Relaxed structures: La2PtAu

In La2PtAu, every Pt atom was replaced by Cu or Ag. Each began in the structure of La2PtAu, and the atoms and the lattice relaxed within its symmetry.

La2PtAu (R-3m), relaxed in PBEsol (our DFT code):
{"group": "R-3m", "cell": {"a": 4.226, "c": 21.297}, "sites": [["Au", "3b", 0, 0, 0.5], ["La", "6c", 0, 0, 0.2558], ["Pt", "3a", 0, 0, 0]]}

La2PtAu (R-3m), relaxed in AM05 (VASP):
{"group": "R-3m", "cell": {"a": 4.229, "c": 21.306}, "sites": [["Au", "3b", 0, 0, 0.5], ["La", "6c", 0, 0, 0.256], ["Pt", "3a", 0, 0, 0]]}

La2PtAu (R-3m), relaxed in r2SCAN+SOC (our DFT code):
{"group": "R-3m", "cell": {"a": 4.286, "c": 21.497}, "sites": [["Au", "3b", 0, 0, 0.5], ["La", "6c", 0, 0, 0.2559], ["Pt", "3a", 0, 0, 0]]}

La2PtAu (R-3m), relaxed in OFR2 (VASP):
{"group": "R-3m", "cell": {"a": 4.238, "c": 21.329}, "sites": [["Au", "3b", 0, 0, 0.5], ["La", "6c", 0, 0, 0.2558], ["Pt", "3a", 0, 0, 0]]}

La2PtAu (R-3m), relaxed in HSE06 (our DFT code):
{"group": "R-3m", "cell": {"a": 4.291, "c": 21.724}, "sites": [["Au", "3b", 0, 0, 0.5], ["La", "6c", 0, 0, 0.2567], ["Pt", "3a", 0, 0, 0]]}

La2PtAu (R-3m), relaxed in WC (SIESTA):
{"group": "R-3m", "cell": {"a": 4.234, "c": 21.333}, "sites": [["Au", "3b", 0, 0, 0.5], ["La", "6c", 0, 0, 0.2554], ["Pt", "3a", 0, 0, 0]]}

La2AgAu (R-3m), unstable to distortion according to a learned potential, relaxed in PBEsol (our DFT code):
{"group": "R-3m", "cell": {"a": 4.126, "c": 23.72}, "sites": [["Ag", "3a", 0, 0, 0], ["Au", "3b", 0, 0, 0.5], ["La", "6c", 0, 0, 0.2465]]}

La2AgAu (R-3m), unstable to distortion according to a learned potential, relaxed in AM05 (VASP):
{"group": "R-3m", "cell": {"a": 4.124, "c": 23.85}, "sites": [["Ag", "3a", 0, 0, 0], ["Au", "3b", 0, 0, 0.5], ["La", "6c", 0, 0, 0.2462]]}

La2AgAu (R-3m), unstable to distortion according to a learned potential, relaxed in r2SCAN+SOC (our DFT code):
{"group": "R-3m", "cell": {"a": 4.233, "c": 23.66}, "sites": [["Ag", "3a", 0, 0, 0], ["Au", "3b", 0, 0, 0.5], ["La", "6c", 0, 0, 0.2453]]}

La2AgAu (R-3m), unstable to distortion according to a learned potential, relaxed in HSE06 (our DFT code):
{"group": "R-3m", "cell": {"a": 4.222, "c": 24.233}, "sites": [["Ag", "3a", 0, 0, 0], ["Au", "3b", 0, 0, 0.5], ["La", "6c", 0, 0, 0.2452]]}

La2AgAu (R-3m), unstable to distortion according to a learned potential, relaxed in WC (SIESTA):
{"group": "R-3m", "cell": {"a": 4.174, "c": 23.377}, "sites": [["Ag", "3a", 0, 0, 0], ["Au", "3b", 0, 0, 0.5], ["La", "6c", 0, 0, 0.2467]]}

La2CuAu (R-3m), held on the lattice of La2PtAu, relaxed in r2SCAN (our DFT code):
{"group": "R-3m", "cell": {"a": 4.289, "c": 21.583}, "sites": [["Au", "3b", 0, 0, 0.5], ["Cu", "3a", 0, 0, 0], ["La", "6c", 0, 0, 0.253]]}

La2CuAu (R-3m), held on the lattice of La2PtAu, relaxed in PBEsol (our DFT code):
{"group": "R-3m", "cell": {"a": 4.226, "c": 21.297}, "sites": [["Au", "3b", 0, 0, 0.5], ["Cu", "3a", 0, 0, 0], ["La", "6c", 0, 0, 0.2529]]}

La2CuAu (R-3m), held on the lattice of La2PtAu, relaxed in AM05 (VASP):
{"group": "R-3m", "cell": {"a": 4.229, "c": 21.306}, "sites": [["Au", "3b", 0, 0, 0.5], ["Cu", "3a", 0, 0, 0], ["La", "6c", 0, 0, 0.2527]]}

La2CuAu (R-3m), held on the lattice of La2PtAu, relaxed in r2SCAN+SOC (our DFT code):
{"group": "R-3m", "cell": {"a": 4.286, "c": 21.498}, "sites": [["Au", "3b", 0, 0, 0.5], ["Cu", "3a", 0, 0, 0], ["La", "6c", 0, 0, 0.2518]]}

La2CuAu (R-3m), held on the lattice of La2PtAu, relaxed in OFR2 (VASP):
{"group": "R-3m", "cell": {"a": 4.237, "c": 21.339}, "sites": [["Au", "3b", 0, 0, 0.5], ["Cu", "3a", 0, 0, 0], ["La", "6c", 0, 0, 0.2528]]}

La2CuAu (R-3m), held on the lattice of La2PtAu, relaxed in HSE06 (our DFT code):
{"group": "R-3m", "cell": {"a": 4.291, "c": 21.723}, "sites": [["Au", "3b", 0, 0, 0.5], ["Cu", "3a", 0, 0, 0], ["La", "6c", 0, 0, 0.2518]]}

La2CuAu (R-3m), held on the lattice of La2PtAu, relaxed in WC (SIESTA):
{"group": "R-3m", "cell": {"a": 4.234, "c": 21.33}, "sites": [["Au", "3b", 0, 0, 0.5], ["Cu", "3a", 0, 0, 0], ["La", "6c", 0, 0, 0.2531]]}
